Relaxed structures: Ti2InGe

In Ti2InGe, every Ti atom was replaced by V, Mn, Zr or Hf. Each began in the structure of Ti2InGe, and the atoms and the lattice relaxed within its symmetry.

Ti2InGe (P4/mmm), relaxed in PBEsol (VASP):
{"group": "P4/mmm", "cell": {"a": 2.915, "c": 7.924}, "sites": [["Ge", "1d", 0.5, 0.5, 0.5], ["In", "1c", 0.5, 0.5, 0], ["Ti", "2g", 0, 0, 0.2764]]}

Ti2InGe (P4/mmm), relaxed in MS1 (VASP):
{"group": "P4/mmm", "cell": {"a": 2.927, "c": 8.053}, "sites": [["Ge", "1d", 0.5, 0.5, 0.5], ["In", "1c", 0.5, 0.5, 0], ["Ti", "2g", 0, 0, 0.2756]]}

V2InGe (P4/mmm), relaxed in r2SCAN (VASP):
{"group": "P4/mmm", "cell": {"a": 3.269, "c": 5.995}, "sites": [["Ge", "1d", 0.5, 0.5, 0.5], ["In", "1c", 0.5, 0.5, 0], ["V", "2g", 0, 0, 0.308]]}

Mn2InGe (P4/mmm), spin-polarized, relaxed in r2SCAN (VASP) (doubtful):
{"group": "P4/mmm", "cell": {"a": 2.955, "c": 7.83}, "sites": [["Ge", "1d", 0.5, 0.5, 0.5], ["In", "1c", 0.5, 0.5, 0], ["Mn", "2g", 0, 0, 0.2734]]}

Zr2InGe (P4/mmm), unstable to distortion according to a learned potential, relaxed in r2SCAN (VASP):
{"group": "P4/mmm", "cell": {"a": 3.119, "c": 8.363}, "sites": [["Ge", "1d", 0.5, 0.5, 0.5], ["In", "1c", 0.5, 0.5, 0], ["Zr", "2g", 0, 0, 0.2736]]}

Hf2InGe (P4/mmm), unstable to distortion according to a learned potential, relaxed in r2SCAN (VASP):
{"group": "P4/mmm", "cell": {"a": 3.084, "c": 8.281}, "sites": [["Ge", "1d", 0.5, 0.5, 0.5], ["Hf", "2g", 0, 0, 0.2745], ["In", "1c", 0.5, 0.5, 0]]}

Hf2InGe (P4/mmm), unstable to distortion according to a learned potential, relaxed in MS1 (VASP):
{"group": "P4/mmm", "cell": {"a": 3.071, "c": 8.261}, "sites": [["Ge", "1d", 0.5, 0.5, 0.5], ["Hf", "2g", 0, 0, 0.2741], ["In", "1c", 0.5, 0.5, 0]]}

Zr2InGe (P4/mmm), held on the lattice of Ti2InGe, relaxed in PBEsol (VASP):
{"group": "P4/mmm", "cell": {"a": 2.915, "c": 7.924}, "sites": [["Ge", "1d", 0.5, 0.5, 0.5], ["In", "1c", 0.5, 0.5, 0], ["Zr", "2g", 0, 0, 0.2706]]}

Zr2InGe (P4/mmm), held on the lattice of Ti2InGe, relaxed in r2SCAN (VASP):
{"group": "P4/mmm", "cell": {"a": 2.936, "c": 8.021}, "sites": [["Ge", "1d", 0.5, 0.5, 0.5], ["In", "1c", 0.5, 0.5, 0], ["Zr", "2g", 0, 0, 0.271]]}
